Relaxed structures from a DFT study of W on Mg's site in MgF2 (P42/mnm)

They can include metastable forms and reference structures, such as a clean host or a free molecule. Learned potentials proposed many of the starting structures, and made any amorphous part.

A periodic cell (F128Mg63W, charge +3, atomic moments summing to 1 μB), relaxed in r2SCAN:
192
Lattice="-9.2388 -9.2388 0 9.2388 -9.2388 0 0 -9.2388 12.1788" pbc="T T T"
F -1.339 -15.371 0.001
Mg 0.009 -13.849 0.001
F -3.227 -12.466 0.001
F 1.427 -12.496 0
F 6.051 -12.424 0
F 3.256 -10.668 0
F -6.128 -10.579 0
F -1.405 -10.648 0
Mg -4.606 -9.23 0
Mg 0 -9.239 0
Mg 4.606 -9.248 0
F -7.925 -7.926 0.002
F 6.128 -7.899 0
F -3.256 -7.81 0
F 1.405 -7.83 0.001
F -6.051 -6.054 0
F -1.427 -5.982 0.001
F 3.227 -6.012 0
Mg -4.619 -4.62 0
Mg -0.009 -4.629 0
Mg 4.619 -4.62 0
F 1.339 -3.107 -0.001
W 0 0 0
F -0.866 -17.616 1.49
Mg -2.399 -16.08 1.544
F 0.916 -14.839 1.5
F -3.729 -14.748 1.509
F -5.51 -12.969 1.509
F -0.924 -13.001 1.515
F 3.728 -12.969 1.533
Mg -6.84 -11.637 1.544
Mg -2.31 -11.551 1.514
Mg 2.314 -11.554 1.52
F -3.758 -10.162 1.514
F 0.921 -10.159 1.498
F 5.598 -10.153 1.499
F -8.375 -10.103 1.49
F -5.598 -8.324 1.5
F -0.921 -8.32 1.499
F 3.759 -8.315 1.514
Mg -2.314 -6.924 1.52
Mg 2.31 -6.926 1.514
F -3.729 -5.509 1.533
F 0.924 -5.476 1.514
F -0.916 -3.638 1.499
Mg 2.439 -16.04 1.65
Mg 6.799 -11.676 1.65
F -3.156 -17.113 3.022
F 1.371 -17.107 2.994
F -1.364 -15.326 3.023
F -3.227 -12.466 3.02
F 1.417 -12.495 3.022
F -7.875 -12.39 3.022
F 3.255 -10.657 3.022
F -6.084 -10.604 3.023
F -1.402 -10.643 3.016
F 7.866 -10.61 2.994
Mg 0.001 -9.239 2.995
F -3.255 -7.821 3.022
F 1.402 -7.834 3.015
F -1.417 -5.982 3.022
F 3.227 -6.011 3.02
Mg -4.619 -13.858 3.059
Mg 0.001 -13.866 3.052
Mg 4.619 -13.859 3.102
Mg -4.624 -9.238 3.052
Mg 4.624 -9.239 3.052
Mg -0.001 -4.611 3.051
F 3.237 -15.243 3.159
F 6.001 -12.475 3.159
Mg -0.001 -18.478 3.293
F -3.703 -14.774 4.543
F -5.536 -12.941 4.542
Mg -2.312 -11.551 4.532
Mg 2.316 -11.555 4.547
F 0.921 -10.158 4.498
F -0.92 -8.319 4.498
Mg -2.315 -6.923 4.548
Mg 2.312 -6.926 4.532
F 3.674 -17.583 4.561
Mg -2.321 -16.158 4.607
Mg 2.302 -16.176 4.644
F 0.895 -14.804 4.561
F 5.531 -14.769 4.594
F -0.917 -12.965 4.552
F 3.707 -12.949 4.594
F 8.343 -12.912 4.561
Mg -6.919 -11.558 4.606
Mg 6.936 -11.541 4.645
F -3.725 -10.155 4.553
F 5.564 -10.134 4.56
F 3.725 -8.322 4.553
F 0.917 -5.511 4.552
F 0.919 -19.397 4.668
F -0.921 -17.56 4.668
F -1.39 -10.63 6.048
Mg 0.001 -9.239 5.964
F 1.392 -7.847 6.047
F 1.4 -21.704 6.109
F -1.392 -19.87 6.131
F 3.227 -19.879 6.109
F -3.227 -17.077 6.109
F 1.39 -17.087 6.131
F -6.018 -15.258 6.051
F -1.4 -15.252 6.109
F 3.22 -15.259 6.128
Mg -4.619 -13.858 6.07
Mg 0 -13.858 6.089
Mg 4.619 -13.859 6.109
F -3.219 -12.458 6.051
F 1.4 -12.465 6.069
F 6.018 -12.459 6.127
F 3.227 -10.64 6.069
Mg -4.619 -9.239 6.089
Mg 4.619 -9.239 6.089
F -3.227 -7.838 6.069
F -1.4 -6.013 6.07
Mg 0 -4.62 6.089
Mg -0.001 -18.478 6.214
Mg -6.936 -16.176 7.534
Mg -2.302 -11.54 7.534
F 0.921 -10.157 7.51
F -0.919 -8.319 7.51
F -0.918 -22.206 7.627
Mg -2.312 -20.792 7.647
Mg 2.315 -20.794 7.631
F -3.726 -19.396 7.626
F -5.564 -17.583 7.618
F 3.725 -17.561 7.625
Mg -2.316 -16.162 7.631
Mg 2.312 -16.166 7.646
Mg 6.919 -16.159 7.572
F -8.343 -14.805 7.618
F -3.707 -14.768 7.584
F 0.917 -14.751 7.626
F 5.536 -14.775 7.636
F -5.531 -12.948 7.585
F -0.895 -12.913 7.618
F 3.703 -12.942 7.636
Mg 2.321 -11.559 7.572
F -3.674 -10.133 7.618
F 0.92 -19.398 7.68
F -0.921 -17.559 7.681
Mg 0.001 -9.239 8.884
F -6.002 -15.242 9.02
F -3.237 -12.474 9.02
Mg 0.001 -23.105 9.127
Mg -4.624 -18.478 9.127
Mg 4.624 -18.479 9.127
Mg -4.619 -13.858 9.077
Mg -0.001 -13.851 9.127
Mg 4.619 -13.859 9.12
F -3.227 -21.706 9.158
F 1.417 -21.734 9.157
F -1.402 -19.883 9.163
F 3.255 -19.896 9.157
Mg -0.001 -18.478 9.184
F -7.866 -17.107 9.184
F -3.255 -17.06 9.157
F 1.402 -17.074 9.163
F 6.083 -17.113 9.156
F 3.227 -15.251 9.158
F 7.875 -15.327 9.157
F -1.417 -15.222 9.157
F 1.364 -12.391 9.156
F -1.371 -10.61 9.184
F 3.155 -10.604 9.156
Mg -6.799 -16.041 10.529
Mg -2.439 -11.677 10.529
F 3.729 -22.207 10.647
Mg 6.84 -16.08 10.635
F -3.728 -14.747 10.646
Mg 2.399 -11.636 10.635
F 0.915 -24.079 10.68
F -0.924 -22.241 10.665
Mg -2.311 -20.791 10.665
Mg 2.314 -20.793 10.659
F -3.759 -19.402 10.665
F 0.921 -19.397 10.681
F 5.598 -19.393 10.679
F -5.598 -17.564 10.679
F -0.921 -17.558 10.681
F 3.758 -17.555 10.665
F 8.375 -17.613 10.688
Mg -2.314 -16.162 10.659
Mg 2.31 -16.166 10.665
F 0.924 -14.716 10.664
F 5.51 -14.748 10.67
F 3.729 -12.969 10.67
F -0.916 -12.878 10.679
F 0.866 -10.101 10.688
F -1.313 -10.552 12.176

A periodic cell (F128Mg63W, charge +4), relaxed in r2SCAN:
192
Lattice="-9.2388 -9.2388 0 9.2388 -9.2388 0 0 -9.2388 12.1788" pbc="T T T"
F -1.362 -15.359 0.002
Mg 4.601 -13.859 0.002
Mg -0.009 -13.849 0.002
F -3.239 -12.482 0.001
F 1.401 -12.487 0.001
F 3.237 -10.652 0.001
F -1.457 -10.62 0.002
F -6.67 -10.291 0.011
Mg -0.019 -9.229 0.001
Mg 4.591 -9.234 0.001
Mg -4.572 -9.103 0.002
F -7.782 -8.158 0.001
F 6.103 -7.882 0.002
F -3.242 -7.777 0.003
F 1.365 -7.783 0.001
F -6.063 -6.093 0.002
F -1.475 -6.012 0.002
F 3.235 -6.007 0.002
Mg -0.161 -4.674 0.001
Mg 4.659 -4.666 0.002
F -3.177 -3.186 0.002
F -1.151 -1.448 0.001
W 0.489 -0.526 0.002
F -0.576 -17.917 1.196
F -5.535 -12.948 1.439
Mg -2.394 -16.093 1.518
F 0.902 -14.838 1.487
F -3.732 -14.75 1.538
F -0.953 -13.003 1.516
F 3.711 -12.968 1.525
Mg -2.332 -11.553 1.511
Mg 2.296 -11.546 1.508
F -3.882 -10.204 1.469
F 0.9 -10.144 1.495
F 5.579 -10.144 1.487
F -5.601 -8.333 1.525
F -0.942 -8.309 1.496
F 3.744 -8.294 1.516
Mg -2.33 -6.918 1.544
Mg 2.299 -6.908 1.51
F -3.741 -5.512 1.534
F 0.949 -5.36 1.462
F -0.935 -3.648 1.523
Mg 2.4 -16.047 1.655
Mg 6.78 -11.649 1.653
Mg -6.788 -11.651 1.773
F -8.267 -10.219 1.789
F -3.113 -17.145 2.994
F 1.345 -17.1 3.007
F -1.335 -15.385 2.994
Mg -0.006 -13.874 3.038
F 1.398 -12.492 3.001
F -3.276 -12.44 3.012
F -1.448 -10.62 3
F 3.244 -10.648 3.001
F 7.845 -10.595 3.002
Mg -0.02 -9.226 2.99
Mg 4.619 -9.237 3.038
F -3.254 -7.828 3.025
F 1.367 -7.793 3.001
F -1.417 -5.989 3.023
F 3.194 -5.97 3.01
Mg -4.624 -13.861 3.075
Mg 4.599 -13.853 3.096
F -7.864 -12.435 3.11
F -6.037 -10.607 3.139
Mg -4.61 -9.222 3.091
Mg -0.021 -4.624 3.083
F 3.223 -15.248 3.152
F 5.989 -12.471 3.155
Mg -0.058 -18.433 3.313
F -3.71 -14.774 4.537
F -0.95 -12.977 4.522
F -5.553 -12.935 4.549
Mg 2.301 -11.55 4.505
Mg -2.324 -11.547 4.532
F 0.905 -10.15 4.478
F -0.934 -8.312 4.498
F 3.724 -8.296 4.524
Mg 2.298 -6.918 4.531
F 3.669 -17.571 4.579
Mg -2.333 -16.156 4.599
F 0.883 -14.802 4.554
F 5.519 -14.769 4.585
F 3.69 -12.947 4.59
F 8.328 -12.909 4.573
F -3.722 -10.14 4.581
F 5.553 -10.125 4.553
Mg -2.326 -6.918 4.565
F 0.897 -5.512 4.575
F 0.898 -19.389 4.662
F -0.946 -17.55 4.709
Mg 2.292 -16.167 4.652
Mg -6.939 -11.55 4.707
Mg 6.916 -11.538 4.65
F -6.027 -15.251 6.047
F -3.236 -12.456 6.047
F 1.369 -12.457 6.019
F -1.393 -10.637 6.045
F 3.211 -10.621 6.018
Mg -0.007 -9.239 5.953
F 1.388 -7.85 6.042
F -1.396 -19.878 6.138
Mg 4.608 -18.462 6.116
F -3.249 -17.061 6.101
F 1.385 -17.09 6.139
F 5.993 -17.062 6.082
F 3.209 -15.252 6.136
F -1.422 -15.242 6.101
F 7.817 -15.239 6.08
Mg -4.627 -13.859 6.08
Mg -0.025 -13.855 6.067
Mg 4.61 -13.86 6.101
Mg 9.215 -13.853 6.113
F 6.001 -12.458 6.133
Mg 4.606 -9.223 6.067
F 1.372 -21.696 6.161
F 3.212 -19.86 6.162
Mg -0.008 -18.48 6.228
Mg -6.946 -16.167 7.529
Mg -2.321 -11.539 7.531
Mg 2.3 -11.55 7.473
F 0.902 -10.146 7.518
F -0.942 -8.306 7.474
Mg -2.327 -20.787 7.649
F -3.726 -19.381 7.602
F -5.572 -17.574 7.606
Mg -2.327 -16.159 7.617
Mg 6.908 -16.155 7.583
F -8.357 -14.801 7.626
F -3.718 -14.768 7.597
F 0.896 -14.753 7.607
F 5.528 -14.775 7.644
F -5.546 -12.946 7.591
F -0.915 -12.915 7.606
F 3.683 -12.937 7.633
F -3.684 -10.126 7.63
F -0.95 -22.216 7.659
Mg 2.303 -20.79 7.677
F 0.906 -19.391 7.704
F -0.937 -17.555 7.684
F 3.723 -17.537 7.658
Mg 2.296 -16.159 7.651
Mg -0.056 -9.193 8.868
F -6.015 -15.248 9.03
F -3.25 -12.47 9.025
F 3.202 -10.616 9.048
Mg -0.006 -23.113 9.144
Mg -4.613 -18.465 9.093
Mg 4.62 -18.477 9.144
Mg -4.638 -13.853 9.086
Mg -0.026 -13.866 9.096
Mg 4.615 -13.864 9.107
F 1.365 -12.434 9.064
F -3.276 -21.681 9.17
F 1.4 -21.733 9.18
F -1.449 -19.86 9.181
F 3.245 -19.888 9.181
Mg -0.021 -18.467 9.192
F -7.893 -17.096 9.173
F -3.257 -17.068 9.158
F 6.128 -17.146 9.188
F 1.365 -17.032 9.182
F 7.902 -15.382 9.188
F -1.417 -15.232 9.159
F 3.194 -15.211 9.172
F -1.389 -10.598 9.179
Mg 2.438 -11.664 10.408
F 0.986 -10.205 10.392
Mg -6.838 -16.047 10.527
Mg -2.459 -11.65 10.528
Mg -2.332 -16.158 10.639
F 5.506 -14.752 10.645
F -3.739 -14.75 10.649
F 0.901 -24.078 10.696
F -0.951 -22.241 10.666
F 3.712 -22.207 10.658
Mg -2.332 -20.792 10.671
Mg 2.297 -20.786 10.674
F -3.88 -19.441 10.714
F 0.9 -19.385 10.687
F 5.581 -19.384 10.694
F -5.603 -17.575 10.659
F -0.943 -17.549 10.686
F 3.744 -17.533 10.665
Mg 2.299 -16.148 10.672
Mg 6.845 -16.094 10.664
F 0.951 -14.594 10.718
F 3.702 -12.952 10.742
F -0.939 -12.892 10.656
F 8.661 -17.92 10.984
F 0.947 -11.793 12.168

A periodic cell (F52Mg25W, charge +4), relaxed in r2SCAN:
78
Lattice="9.2388 0 -3.0447 0 4.6194 -9.1341 4.6194 9.2388 0" pbc="T T T"
W 9.237 4.637 -12.172
F 8.369 5.523 -10.814
F 10.205 8.233 -10.665
F 10.166 12.937 -10.67
Mg 6.738 7.117 -10.624
F 8.435 10.041 -10.594
Mg 11.39 11.428 -10.52
F 6.058 6.021 -9.164
F 10.607 5.964 -9.232
F 7.881 7.745 -9.166
Mg 4.588 9.322 -9.159
F 7.818 12.488 -9.161
F 12.486 12.551 -9.239
Mg 4.664 4.633 -9.138
F 1.315 5.923 -9.138
F 3.2 7.86 -9.145
Mg 9.314 9.097 -9.083
F 6.021 10.732 -9.144
F 10.635 10.58 -9.014
Mg 9.251 4.622 -8.807
F 5.505 12.988 -7.787
F 3.677 5.554 -7.673
F 5.519 8.373 -7.696
F 3.698 10.244 -7.659
F 12.993 10.27 -7.722
F 5.517 3.712 -7.606
Mg 11.552 6.94 -7.607
Mg 6.921 6.955 -7.58
F 8.411 10.04 -7.609
Mg 7.152 11.413 -7.631
Mg 11.53 11.576 -7.553
F 8.277 5.506 -7.476
Mg 2.506 7.069 -7.504
F 10.183 8.26 -7.548
F 3.166 3.288 -6.152
F 10.619 5.945 -6.164
Mg 4.678 9.316 -6.187
F 6.035 10.726 -6.176
Mg 4.59 4.682 -6.117
F 5.991 6.056 -6.095
F 7.881 7.826 -6.07
F 7.827 3.167 -5.99
Mg 9.19 4.573 -5.97
F 3.248 7.944 -6
Mg 9.277 9.202 -6.044
F 10.699 10.598 -6.011
Mg 11.358 6.816 -4.655
F 5.597 8.376 -4.694
Mg 2.336 2.309 -4.607
F 5.453 3.848 -4.552
F 3.687 5.627 -4.615
Mg 6.949 6.929 -4.583
F 8.347 10.173 -4.561
Mg 6.712 2.477 -4.534
F 10.169 3.638 -4.502
F 8.348 5.516 -4.465
F 10.192 8.331 -4.489
F 8.348 0.904 -4.383
F 0.872 3.613 -4.432
Mg 4.626 9.251 -3.358
F 3.232 3.305 -3.148
Mg 4.55 4.789 -3.078
F 6.051 1.398 -3.002
F 7.845 3.15 -3.018
Mg 9.275 4.561 -3.006
F 10.664 6.022 -3.015
F 5.981 6.145 -2.997
F 7.808 7.866 -2.998
F 12.538 7.969 -3.027
Mg 9.203 9.254 -3.027
F 1.383 1.33 -2.924
F 3.259 7.918 -2.934
Mg 2.477 2.455 -1.645
F 5.432 3.848 -1.568
F 3.702 0.948 -1.493
F 3.66 5.655 -1.497
Mg 7.126 6.771 -1.538
F 5.485 8.369 -1.348

A periodic cell (F52Mg25W, charge +4), relaxed in r2SCAN:
78
Lattice="9.2388 0 -3.0447 0 4.6194 -9.1341 4.6194 9.2388 0" pbc="T T T"
F 8.372 5.454 -10.931
Mg 6.747 7.1 -10.661
F 10.215 8.238 -10.705
F 10.165 12.933 -10.696
F 8.395 10.008 -10.609
Mg 11.374 11.413 -10.54
F 12.469 12.534 -9.261
Mg 4.654 4.629 -9.167
F 1.371 5.844 -9.163
F 6.038 6.024 -9.197
F 10.587 5.984 -9.249
F 7.916 7.679 -9.201
F 3.212 7.829 -9.175
Mg 4.566 9.316 -9.184
F 5.918 10.852 -9.174
F 7.773 12.493 -9.187
W 4.711 13.756 -9.155
Mg 9.314 9.068 -9.119
F 10.601 10.578 -9.038
Mg 9.226 4.633 -8.848
F 12.972 10.244 -7.759
F 0.9 3.766 -7.683
F 3.659 5.532 -7.695
F 5.551 8.4 -7.74
F 8.374 9.997 -7.656
F 3.664 10.205 -7.674
F 5.515 3.708 -7.637
Mg 6.914 6.946 -7.614
F 10.192 8.265 -7.575
Mg 7.146 11.399 -7.643
Mg 11.524 11.566 -7.587
F 8.24 5.472 -7.495
Mg 2.496 7.054 -7.532
F 3.194 3.253 -6.172
F 10.591 5.944 -6.199
Mg 4.674 9.293 -6.215
F 6.019 10.719 -6.2
Mg 4.591 4.672 -6.144
F 5.964 6.071 -6.128
F 7.885 7.803 -6.101
Mg 9.272 9.189 -6.075
F 7.849 3.118 -6.016
Mg 9.186 4.551 -6.004
F 3.264 7.909 -6.03
F 10.68 10.598 -6.042
Mg 11.346 6.799 -4.691
F 5.599 8.383 -4.706
Mg 2.328 2.298 -4.631
Mg 6.723 2.452 -4.556
F 5.48 3.849 -4.586
F 3.671 5.592 -4.638
Mg 2.313 6.929 -4.588
Mg 6.941 6.92 -4.614
F 8.328 10.144 -4.593
F 0.881 3.627 -4.483
F 10.175 3.64 -4.527
F 8.327 5.49 -4.501
F 10.206 8.335 -4.514
F 8.355 0.841 -4.322
Mg 4.608 9.254 -3.374
F 3.255 3.274 -3.175
Mg 4.558 4.765 -3.107
F 12.642 7.834 -3.059
Mg 9.2 9.246 -3.056
F 1.364 1.354 -2.973
F 6.01 1.415 -3.029
F 7.845 3.137 -3.048
Mg 9.261 4.553 -3.034
F 10.64 6.026 -3.042
F 5.966 6.143 -3.029
F 7.828 7.836 -3.032
F 3.251 7.898 -2.963
Mg 2.466 2.444 -1.675
F 5.473 3.875 -1.575
Mg 7.117 6.758 -1.579
F 3.678 0.923 -1.525
F 3.627 5.603 -1.54
F 5.506 8.392 -1.509

A periodic cell (F52Mg25W, charge +2, atomic moments summing to 1.9 μB), relaxed in r2SCAN:
78
Lattice="9.2388 0 -3.0447 0 4.6194 -9.1341 4.6194 9.2388 0" pbc="T T T"
F 8.421 5.328 -10.786
F 10.189 8.287 -10.663
Mg 6.89 6.973 -10.649
F 8.293 10.053 -10.593
Mg 11.457 11.465 -10.586
F 10.164 12.934 -10.648
F 6.047 6.022 -9.15
F 7.936 7.708 -9.156
F 12.483 12.448 -9.161
Mg 4.668 4.617 -9.119
F 1.437 5.855 -9.12
F 10.599 6.061 -9.097
F 3.194 7.74 -9.121
Mg 9.292 9.145 -9.109
Mg 4.469 9.186 -9.139
F 10.604 10.616 -9.074
F 5.606 11.438 -9.129
F 7.89 12.411 -9.127
W 4.828 13.483 -9.118
Mg 9.23 4.643 -8.969
F 5.598 8.437 -7.712
F 12.948 10.148 -7.675
F 5.57 3.714 -7.59
F 3.699 5.481 -7.604
Mg 6.943 6.943 -7.605
F 10.202 8.325 -7.571
F 3.671 10.127 -7.62
F 8.299 10.068 -7.645
Mg 11.562 11.544 -7.59
F 8.274 5.475 -7.526
Mg 2.356 6.913 -7.538
Mg 7.098 11.559 -7.524
F 1.122 3.833 -7.376
Mg 4.667 4.641 -6.065
F 10.618 5.989 -6.114
F 5.997 6.073 -6.105
F 3.281 7.827 -6.076
F 7.872 7.823 -6.095
Mg 4.669 9.249 -6.131
Mg 9.258 9.218 -6.072
F 10.676 10.611 -6.052
F 6.046 10.68 -6.119
F 7.907 3.106 -6.034
F 3.329 3.197 -6.029
Mg 9.244 4.567 -6.031
F 3.724 5.537 -4.557
Mg 11.448 6.849 -4.601
Mg 6.954 6.916 -4.59
F 10.192 8.334 -4.551
F 5.58 8.351 -4.614
F 8.343 10.136 -4.558
Mg 2.347 2.312 -4.549
Mg 6.895 2.318 -4.538
F 0.94 3.7 -4.516
F 10.179 3.663 -4.519
F 5.59 3.761 -4.531
F 8.312 5.467 -4.534
Mg 2.347 6.932 -4.542
F 13.038 9.949 -4.413
Mg 4.62 9.259 -3.187
F 1.371 1.435 -3.051
F 7.934 7.797 -3.094
F 6.031 1.404 -3.011
F 7.886 3.126 -3.023
F 3.285 3.207 -3.029
Mg 9.235 4.567 -3.022
Mg 4.635 4.66 -3.041
F 10.599 5.994 -3.02
F 6.027 6.074 -3.007
F 12.412 7.731 -3.027
F 3.268 7.826 -2.983
Mg 9.263 9.238 -3.045
F 5.746 8.461 -1.73
Mg 2.353 2.299 -1.567
Mg 7.087 6.932 -1.594
F 3.7 0.864 -1.511
F 5.579 3.831 -1.458
F 3.662 5.514 -1.509

A periodic cell (F128Mg63W, charge +3, atomic moments summing to 1 μB), relaxed in r2SCAN:
192
Lattice="-9.2388 -9.2388 0 9.2388 -9.2388 0 0 -9.2388 12.1788" pbc="T T T"
F -7.846 -8.123 0.02
F -0.758 -17.808 1.286
F 0.938 -5.397 1.446
Mg -2.396 -16.112 1.511
F 0.902 -14.851 1.487
F -3.733 -14.753 1.52
F -5.577 -12.981 1.471
F -0.946 -13.02 1.511
F 3.696 -12.99 1.518
Mg -2.317 -11.568 1.511
Mg 2.294 -11.566 1.507
F -3.768 -10.179 1.519
F 0.908 -10.155 1.493
F 5.549 -10.164 1.49
F -5.601 -8.389 1.526
F -0.948 -8.339 1.493
F 3.721 -8.32 1.51
Mg -2.353 -6.959 1.529
Mg 2.294 -6.921 1.502
F -3.749 -5.541 1.523
F -0.949 -3.683 1.491
Mg 2.371 -16.13 1.62
Mg 6.776 -11.665 1.606
Mg -6.75 -11.518 1.652
F -8.186 -9.995 1.698
F -3.149 -17.14 2.993
F -1.351 -15.378 2.997
Mg -0.003 -13.892 3.037
F -3.265 -12.459 3.016
F 1.391 -12.497 3.009
F -7.86 -12.374 3
F -1.414 -10.655 3.014
F 3.236 -10.667 3.008
F 7.859 -10.627 2.971
Mg 4.607 -9.25 3.033
Mg -0.016 -9.243 2.992
F -3.25 -7.827 3.04
F 1.364 -7.807 2.998
F -1.405 -5.999 3.001
F 3.201 -6.006 3.009
Mg 0 -4.605 3.044
F 1.333 -17.063 3.054
F 3.219 -15.277 3.107
Mg -4.641 -13.864 3.053
Mg 4.594 -13.877 3.077
F 5.987 -12.484 3.124
F -5.992 -10.623 3.139
Mg -4.593 -9.232 3.084
Mg -0.026 -18.46 3.265
F -3.711 -14.779 4.528
F -5.561 -12.96 4.548
F -0.943 -12.99 4.531
F 8.338 -12.919 4.547
Mg -2.32 -11.563 4.535
Mg 2.3 -11.564 4.522
F 0.913 -10.156 4.49
F 5.554 -10.139 4.541
F -0.93 -8.326 4.501
F 3.712 -8.321 4.527
Mg 2.297 -6.929 4.528
F 0.914 -5.5 4.543
F 0.909 -19.395 4.647
F 3.678 -17.577 4.575
Mg -2.332 -16.169 4.585
Mg 2.296 -16.171 4.631
F 0.895 -14.789 4.565
F 5.521 -14.775 4.575
F 3.685 -12.968 4.577
Mg -6.934 -11.561 4.644
Mg 6.924 -11.549 4.614
F -3.7 -10.144 4.584
Mg -2.312 -6.918 4.553
F -0.95 -17.578 4.664
F -6.023 -15.267 6.045
F 1.372 -12.458 6.048
F 3.216 -10.643 6.037
Mg -0.007 -9.249 5.968
F 1.381 -7.848 6.04
F 1.375 -21.699 6.12
F -1.39 -19.895 6.113
F 3.219 -19.883 6.131
Mg 4.61 -18.475 6.102
F -3.242 -17.07 6.092
F 1.375 -17.085 6.125
F 5.995 -17.066 6.072
F -1.409 -15.255 6.091
F 3.211 -15.264 6.123
F 7.828 -15.249 6.071
Mg -4.626 -13.869 6.071
Mg -0.017 -13.859 6.078
Mg 4.609 -13.867 6.094
Mg 9.224 -13.859 6.089
F -3.23 -12.468 6.057
F 6.007 -12.468 6.106
F -1.388 -10.655 6.053
Mg 4.611 -9.239 6.063
Mg -0.009 -18.488 6.195
Mg -6.941 -16.174 7.536
Mg 2.3 -11.557 7.525
Mg -2.317 -11.548 7.549
F 0.901 -10.149 7.53
F -0.952 -8.328 7.487
F -0.942 -22.228 7.634
Mg -2.322 -20.804 7.63
Mg 2.301 -20.803 7.644
F -3.705 -19.386 7.585
F -5.56 -17.58 7.592
F 3.709 -17.56 7.637
Mg -2.313 -16.158 7.61
Mg 2.294 -16.168 7.638
Mg 6.905 -16.163 7.577
F -8.344 -14.794 7.602
F -3.716 -14.776 7.589
F 5.526 -14.779 7.633
F 0.91 -14.741 7.624
F -5.552 -12.968 7.588
F 3.678 -12.958 7.622
F -0.905 -12.921 7.618
F -3.686 -10.137 7.624
F 0.912 -19.395 7.674
F -0.933 -17.567 7.663
Mg -0.049 -9.198 8.898
F -3.254 -12.485 9.038
F 3.238 -10.621 9.037
Mg -0.004 -23.131 9.129
Mg -4.597 -18.472 9.085
Mg 4.606 -18.486 9.132
F -7.899 -17.072 9.12
F -3.254 -17.066 9.125
F -6.019 -15.278 9.059
Mg -4.646 -13.878 9.087
Mg 4.605 -13.873 9.113
Mg -0.005 -13.845 9.12
F -3.262 -21.703 9.151
F 1.392 -21.738 9.157
F -1.414 -19.895 9.151
F 3.235 -19.905 9.158
Mg -0.016 -18.483 9.172
F 6.09 -17.139 9.165
F 1.362 -17.046 9.168
F 7.888 -15.377 9.166
F -1.407 -15.24 9.165
F 3.201 -15.248 9.157
F 1.378 -12.381 9.165
F -1.381 -10.627 9.191
Mg -6.868 -16.123 10.55
Mg 2.495 -11.542 10.516
F 1.029 -10.032 10.457
F 3.695 -22.23 10.647
F -3.767 -19.416 10.647
F -5.61 -17.628 10.648
Mg -2.355 -16.2 10.636
F -3.749 -14.781 10.641
Mg -2.47 -11.664 10.555
F 0.9 -24.091 10.68
F -0.943 -22.257 10.656
Mg -2.316 -20.807 10.655
Mg 2.294 -20.805 10.658
F 0.907 -19.394 10.672
F 5.545 -19.402 10.673
F -0.951 -17.58 10.671
F 3.72 -17.558 10.655
Mg 2.294 -16.159 10.664
Mg 6.86 -16.132 10.655
F 5.516 -14.766 10.65
F 0.937 -14.633 10.719
F 3.67 -12.994 10.69
F -0.952 -12.92 10.674
F 8.462 -17.794 10.85
F -1.372 -24.602 12.176
Mg -0.007 -23.115 12.173
F -3.254 -21.708 12.171
F 1.394 -21.738 12.172
F -6.085 -19.902 12.167
F -1.419 -19.901 12.173
F 3.225 -19.91 12.172
Mg -4.608 -18.487 12.173
Mg -0.017 -18.488 12.172
Mg 4.578 -18.488 12.172
F -3.284 -17.078 12.172
F 6.065 -17.126 12.177
F 1.358 -17.04 12.172
F -6.072 -15.359 12.174
F -1.491 -15.301 12.171
F 3.232 -15.27 12.173
Mg -0.179 -13.953 12.173
Mg -4.667 -13.904 12.172
Mg 4.628 -13.888 12.172
F -3.239 -12.482 12.171
F 0.882 -11.565 12.163
F -1.405 -10.705 12.166
W 0.192 -9.638 12.151
